Relaxed structures: MnPbTeO6

Films of MnPbTeO6 with (11-20) faces were cut to different thicknesses. Each has the bulk's composition, and bare surfaces. Indices refer to the conventional cell of the ordered crystal (P312). The in-plane lattice was held at the bulk's, and all atoms relaxed.

The (11-20) surface of MnPbTeO6 (P312), 5.1 Å film, spin-polarized, not the ground state, relaxed in HSE06:
18
Lattice="5.4781 0 0 0 8.8006 0 0 0 17.5494" pbc="T T F"
O 3.656 6.162 6.452
O 3.665 2.701 6.59
O 4.017 0.073 6.986
Pb 4.959 4.306 7.429
Mn 2.956 1.49 7.528
Te 3.07 7.378 7.659
O 1.767 8.725 7.992
O 1.54 2.656 8.271
O 1.769 6.112 8.408
O 3.709 1.712 9.141
O 3.938 7.056 9.279
O 3.711 4.325 9.557
Te 2.409 2.978 9.89
Mn 2.522 5.89 10.021
Pb 0.519 8.706 10.121
O 1.461 4.474 10.563
O 1.814 7.101 10.959
O 1.822 1.762 11.097

The (11-20) surface of MnPbTeO6 (P312), 5.1 Å film, spin-polarized, not the ground state, relaxed in PBEsol:
18
Lattice="5.3915 0 0 0 8.835 0 0 0 17.5494" pbc="T T F"
O 3.821 6.191 6.44
O 3.746 2.719 6.698
O 4.124 0.107 7.082
Mn 3.008 1.483 7.58
Pb 4.984 4.359 7.637
Te 3.099 7.39 7.619
O 1.774 8.784 7.891
O 1.517 2.635 8.236
O 1.746 6.089 8.296
O 3.646 1.672 9.254
O 3.875 7.053 9.313
O 3.617 4.366 9.658
Te 2.293 2.973 9.93
Pb 0.408 8.776 9.912
Mn 2.384 5.9 9.97
O 1.268 4.525 10.467
O 1.646 7.137 10.851
O 1.57 1.773 11.11

The (11-20) surface of MnPbTeO6 (P312), 5.1 Å film, spin-polarized, not the ground state, relaxed in r2SCAN:
18
Lattice="5.4413 0 0 0 8.8311 0 0 0 17.5494" pbc="T T F"
O 3.743 6.197 6.427
O 3.722 2.724 6.661
O 4.095 0.09 7.053
Pb 4.996 4.338 7.55
Mn 2.984 1.489 7.558
Te 3.096 7.396 7.63
O 1.774 8.756 7.93
O 1.518 2.638 8.264
O 1.77 6.111 8.338
O 3.671 1.695 9.212
O 3.923 7.054 9.285
O 3.667 4.34 9.62
Te 2.345 2.98 9.919
Mn 2.457 5.905 9.991
Pb 0.445 8.754 10
O 1.347 4.506 10.497
O 1.719 7.14 10.888
O 1.698 1.782 11.122

The (11-20) surface of MnPbTeO6 (P312), 7.7 Å film, spin-polarized, not the ground state, relaxed in HSE06:
27
Lattice="5.4781 0 0 0 8.8006 0 0 0 20.0998" pbc="T T F"
O 3.324 6.128 6.368
O 3.44 2.696 6.565
O 3.74 0.033 6.873
Pb 4.76 4.365 7.156
Mn 2.781 1.484 7.555
Te 2.765 7.368 7.579
O 1.52 8.75 7.918
O 1.621 2.652 8.546
O 1.657 6.117 8.535
O 3.791 1.63 9.056
O 3.824 7.148 9.128
O 3.736 4.42 9.318
Pb 0 0.01 10.05
Te 2.739 2.936 10.05
Mn 2.739 5.88 10.05
O 1.743 4.42 10.782
O 1.687 1.63 11.044
O 1.654 7.148 10.972
O 3.857 2.652 11.554
O 3.821 6.117 11.565
O 3.958 8.75 12.182
Mn 2.697 1.484 12.545
Te 2.713 7.368 12.521
Pb 0.718 4.365 12.944
O 1.738 0.033 13.227
O 2.038 2.696 13.535
O 2.154 6.128 13.732

The (11-20) surface of MnPbTeO6 (P312), 7.7 Å film, spin-polarized, not the ground state, relaxed in PBEsol:
27
Lattice="5.3915 0 0 0 8.835 0 0 0 20.0998" pbc="T T F"
O 3.43 6.129 6.389
O 3.459 2.71 6.588
O 3.735 0.062 6.838
Pb 4.817 4.361 7.257
Mn 2.779 1.477 7.545
Te 2.764 7.387 7.562
O 1.522 8.823 7.944
O 1.582 2.665 8.51
O 1.625 6.116 8.517
O 3.774 1.629 9.052
O 3.807 7.171 9.155
O 3.735 4.456 9.356
Pb 0 0.026 10.05
Te 2.696 2.949 10.05
Mn 2.696 5.908 10.05
O 1.657 4.456 10.744
O 1.585 7.171 10.945
O 1.617 1.629 11.047
O 3.809 2.665 11.59
O 3.767 6.116 11.583
O 3.869 8.823 12.156
Te 2.627 7.387 12.538
Mn 2.612 1.477 12.555
Pb 0.574 4.361 12.843
O 1.656 0.062 13.262
O 1.933 2.71 13.511
O 1.961 6.129 13.71

The (11-20) surface of MnPbTeO6 (P312), 7.7 Å film, spin-polarized, not the ground state, relaxed in r2SCAN:
27
Lattice="5.4413 0 0 0 8.8311 0 0 0 20.0998" pbc="T T F"
O 3.371 6.135 6.38
O 3.455 2.715 6.577
O 3.741 0.041 6.857
Pb 4.806 4.367 7.203
Mn 2.774 1.486 7.546
Te 2.762 7.389 7.567
O 1.515 8.794 7.927
O 1.593 2.665 8.536
O 1.635 6.131 8.525
O 3.781 1.633 9.056
O 3.816 7.173 9.135
O 3.738 4.439 9.33
Pb 0 0.019 10.05
Te 2.721 2.948 10.05
Mn 2.721 5.903 10.05
O 1.703 4.439 10.77
O 1.66 1.633 11.044
O 1.625 7.173 10.965
O 3.848 2.665 11.564
O 3.807 6.131 11.575
O 3.926 8.794 12.173
Te 2.679 7.389 12.533
Mn 2.667 1.486 12.554
Pb 0.635 4.367 12.897
O 1.7 0.041 13.243
O 1.987 2.715 13.523
O 2.07 6.135 13.72

The (11-20) surface of MnPbTeO6 (P312), 10.2 Å film, spin-polarized, not the ground state, relaxed in HSE06:
36
Lattice="5.4781 0 0 0 8.8006 0 0 0 22.6502" pbc="T T F"
O 3.338 6.111 6.407
O 3.545 2.682 6.589
O 3.858 0.021 6.97
Pb 4.822 4.358 7.243
Mn 2.844 1.479 7.556
Te 2.818 7.367 7.609
O 1.564 8.76 7.839
O 1.59 2.63 8.466
O 1.624 6.189 8.575
O 3.761 1.655 9.111
O 3.83 7.112 9.177
O 3.673 4.409 9.335
Te 2.615 2.941 10.03
Pb 0.095 8.792 9.953
Mn 2.676 5.877 10.076
O 1.62 4.434 10.696
O 1.664 1.62 11.039
O 1.725 7.169 11.068
O 3.753 2.769 11.582
O 3.814 6.02 11.611
O 3.858 0.033 11.954
Mn 2.802 1.477 12.574
Te 2.863 7.342 12.62
Pb 5.383 4.392 12.697
O 1.805 0.009 13.316
O 1.648 2.712 13.473
O 1.717 6.055 13.539
O 3.854 1.788 14.075
O 3.888 7.03 14.184
O 3.915 4.359 14.811
Te 2.66 2.967 15.041
Mn 2.634 5.879 15.094
Pb 0.656 8.758 15.407
O 1.62 4.421 15.681
O 1.933 7.083 16.061
O 2.14 1.711 16.243

The (11-20) surface of MnPbTeO6 (P312), 10.2 Å film, spin-polarized, not the ground state, relaxed in PBEsol:
36
Lattice="5.3915 0 0 0 8.835 0 0 0 22.6502" pbc="T T F"
O 3.421 6.111 6.406
O 3.549 2.7 6.619
O 3.844 0.052 6.926
Pb 4.868 4.36 7.329
Mn 2.837 1.47 7.551
Te 2.809 7.385 7.58
O 1.555 8.828 7.857
O 1.541 2.641 8.441
O 1.588 6.185 8.548
O 3.729 1.637 9.118
O 3.814 7.135 9.182
O 3.67 4.437 9.359
Te 2.57 2.955 10.03
Pb 0.109 8.833 9.953
Mn 2.641 5.904 10.064
O 1.564 4.477 10.689
O 1.674 7.191 11.039
O 1.6 1.63 11.065
O 3.718 2.774 11.612
O 3.791 6.048 11.585
O 3.828 0.06 11.961
Mn 2.751 1.487 12.586
Te 2.821 7.373 12.62
Pb 5.282 4.415 12.697
O 1.722 0.02 13.291
O 1.578 2.717 13.468
O 1.662 6.054 13.532
O 3.804 1.768 14.102
O 3.851 7.058 14.209
O 3.837 4.411 14.793
Te 2.583 2.967 15.07
Mn 2.555 5.887 15.099
Pb 0.524 8.777 15.322
O 1.547 4.47 15.725
O 1.843 7.117 16.031
O 1.971 1.693 16.244

The (11-20) surface of MnPbTeO6 (P312), 10.2 Å film, spin-polarized, not the ground state, relaxed in r2SCAN:
36
Lattice="5.4413 0 0 0 8.8311 0 0 0 22.6502" pbc="T T F"
O 3.371 6.118 6.407
O 3.562 2.701 6.606
O 3.864 0.028 6.958
Pb 4.866 4.364 7.289
Mn 2.84 1.479 7.549
Te 2.811 7.388 7.59
O 1.555 8.803 7.83
O 1.557 2.64 8.458
O 1.597 6.208 8.56
O 3.741 1.649 9.119
O 3.821 7.135 9.175
O 3.668 4.424 9.34
Pb 0.097 8.824 9.944
Te 2.59 2.953 10.03
Mn 2.657 5.9 10.071
O 1.588 4.456 10.695
O 1.632 1.629 11.05
O 1.701 7.196 11.061
O 3.74 2.781 11.589
O 3.809 6.044 11.6
O 3.854 0.04 11.955
Mn 2.785 1.485 12.58
Te 2.851 7.369 12.62
Pb 5.344 4.409 12.706
O 1.773 0.009 13.311
O 1.621 2.72 13.475
O 1.7 6.064 13.531
O 3.844 1.792 14.09
O 3.885 7.055 14.193
O 3.887 4.388 14.82
Te 2.63 2.972 15.06
Mn 2.601 5.895 15.101
Pb 0.575 8.78 15.361
O 1.577 4.444 15.692
O 1.879 7.116 16.044
O 2.07 1.702 16.244
